Crystal record: Ta4Nb2Ni7 (R-3m)

The starting structure is that of Ta6Zn7 (R-3m), with Zn replaced by Ni, and the Ta on one of its sites replaced by Nb.

VASP relaxed the atoms and the lattice in PBE, with PBE PAW potentials (Ni_pv, Nb_pv, Ta_pv), a 520 eV cutoff, Gaussian smearing of 0.1 eV and 6×6×6 k-points along the computed cell's own vectors. The spins are collinear and spin–orbit coupling is left out, so no moment has an orbital part. An atom's moment is the part within a sphere round it, so the atoms' moments needn't add up to the cell's.

Computing times, on virtual CPUs of a shared Intel Xeon server
Method | k-points | Work | Runs | Total CPU time
PBE (VASP) | 6×6×6 | 1 cell of 13 atoms, relaxed | 7 | 24 h
A total includes any relaxation, mostly from another method's geometry, and further runs for band edges, spin states, other properties or references, whose cells and meshes can differ.

The PBE formation energy is against the pure elements, each relaxed by the same method, and has no fitted corrections. In a test on known compounds, such values lay typically 0.05 eV per atom from measured enthalpies, and over 0.18 in one case of ten. It doesn't show whether the crystal is stable against other compounds.

The crystal is trigonal (R-3m). Its 13-atom cell in extended XYZ format, in Å:
13
Lattice="-4.8682 0 0 2.4341 -4.2159 0 2.4341 1.4053 8.8324" pbc="T T T"
Ni 0 0 0
Ni -1.221 -3.516 2.034
Ni 0 -1.401 2.034
Ni 1.221 -3.516 2.034
Ni 1.221 0.705 6.798
Ni 0 -1.41 6.798
Ni -1.221 0.705 6.798
Nb 2.434 -1.405 8.57
Nb -2.434 -1.405 0.262
Ta 0 -2.811 4.358
Ta 0 0 4.474
Ta 2.434 -1.405 5.74
Ta -2.434 -1.405 3.093

Spin moments in μB, in the same order of atoms:
PBE: 0.00 0.00 0.00 0.00 0.00 0.00 0.00 0.00 0.00 0.00 0.00 0.00 0.00

Net spin moment of the 13-atom cell: PBE gives 0.00 μB
Formation energy: PBE gives −0.257 eV/atom
Volume: PBE gives 13.94 Å³ per atom

In PBE the state given has no atom with a moment of 0.1 μB or more, and no gap or one of under 0.1 eV. Its spins started with sizes of 1.5 μB on Ni. The crystal was first relaxed from a start with parallel spins, and two other patterns of signs were then tried at that geometry. Both ended with much the same moments as the first. An order that wasn't tried may lie lower. The relaxation kept the symmetry of the atoms and their starting spins. Any distortions of under 0.02 Å were then averaged out.